Relaxed structures: Ti3Si

In Ti3Si, every Ti atom was replaced by Zr or Hf. Each began in the structure of Ti3Si, and the atoms and the lattice relaxed within its symmetry.

Ti3Si (Pmmn), relaxed in vdW-DF2 (VASP):
{"group": "Pmmn", "origin": 2, "cell": {"a": 4.55, "b": 5.471, "c": 5.212}, "sites": [["Si", "2b", 0.25, 0.75, 0.1732], ["Ti", "2a", 0.25, 0.25, 0.1202], ["Ti", "4e", 0.25, 0.0021, 0.6487]]}

Zr3Si (Pmmn), unstable to distortion according to a learned potential, relaxed in r2SCAN (VASP):
{"group": "Pmmn", "origin": 2, "cell": {"a": 4.848, "b": 5.833, "c": 5.662}, "sites": [["Si", "2b", 0.25, 0.75, 0.1785], ["Zr", "2a", 0.25, 0.25, 0.1125], ["Zr", "4e", 0.25, 0.0017, 0.6476]]}

Zr3Si (Pmmn), unstable to distortion according to a learned potential, relaxed in PBEsol (VASP):
{"group": "Pmmn", "origin": 2, "cell": {"a": 4.8, "b": 5.761, "c": 5.613}, "sites": [["Si", "2b", 0.25, 0.75, 0.1787], ["Zr", "2a", 0.25, 0.25, 0.1112], ["Zr", "4e", 0.25, 0.0004, 0.6478]]}

Zr3Si (Pmmn), unstable to distortion according to a learned potential, relaxed in vdW-DF2 (VASP):
{"group": "Pmmn", "origin": 2, "cell": {"a": 4.956, "b": 5.948, "c": 5.781}, "sites": [["Si", "2b", 0.25, 0.75, 0.1761], ["Zr", "2a", 0.25, 0.25, 0.1158], ["Zr", "4e", 0.25, 0.0012, 0.6475]]}

Hf3Si (Pmmn), unstable to distortion according to a learned potential, relaxed in r2SCAN (VASP):
{"group": "Pmmn", "origin": 2, "cell": {"a": 4.826, "b": 5.8, "c": 5.479}, "sites": [["Hf", "2a", 0.25, 0.25, 0.1239], ["Hf", "4e", 0.25, 0.0014, 0.6487], ["Si", "2b", 0.25, 0.75, 0.1724]]}

Hf3Si (Pmmn), unstable to distortion according to a learned potential, relaxed in PBEsol (VASP):
{"group": "Pmmn", "origin": 2, "cell": {"a": 4.8, "b": 5.758, "c": 5.442}, "sites": [["Hf", "2a", 0.25, 0.25, 0.1246], ["Hf", "4e", 0.25, 0.0007, 0.649], ["Si", "2b", 0.25, 0.75, 0.1726]]}

Hf3Si (Pmmn), unstable to distortion according to a learned potential, relaxed in vdW-DF2 (VASP):
{"group": "Pmmn", "origin": 2, "cell": {"a": 4.976, "b": 5.934, "c": 5.584}, "sites": [["Hf", "2a", 0.25, 0.25, 0.1298], ["Hf", "4e", 0.25, 0.0007, 0.6486], ["Si", "2b", 0.25, 0.75, 0.167]]}

Hf3Si (Pmmn), held on the lattice of Ti3Si, relaxed in r2SCAN (VASP):
{"group": "Pmmn", "origin": 2, "cell": {"a": 4.478, "b": 5.4, "c": 5.117}, "sites": [["Hf", "2a", 0.25, 0.25, 0.1166], ["Hf", "4e", 0.25, 0.5008, 0.6492], ["Si", "2b", 0.25, 0.75, 0.1731]]}

Hf3Si (Pmmn), held on the lattice of Ti3Si, relaxed in PBEsol (VASP):
{"group": "Pmmn", "origin": 2, "cell": {"a": 4.441, "b": 5.347, "c": 5.075}, "sites": [["Hf", "2a", 0.25, 0.25, 0.1163], ["Hf", "4e", 0.25, 0.5018, 0.6495], ["Si", "2b", 0.25, 0.75, 0.1729]]}

Hf3Si (Pmmn), held on the lattice of Ti3Si, relaxed in vdW-DF2 (VASP):
{"group": "Pmmn", "origin": 2, "cell": {"a": 4.551, "b": 5.472, "c": 5.212}, "sites": [["Hf", "2a", 0.25, 0.25, 0.1186], ["Hf", "4e", 0.25, 0.5009, 0.6492], ["Si", "2b", 0.25, 0.75, 0.1714]]}
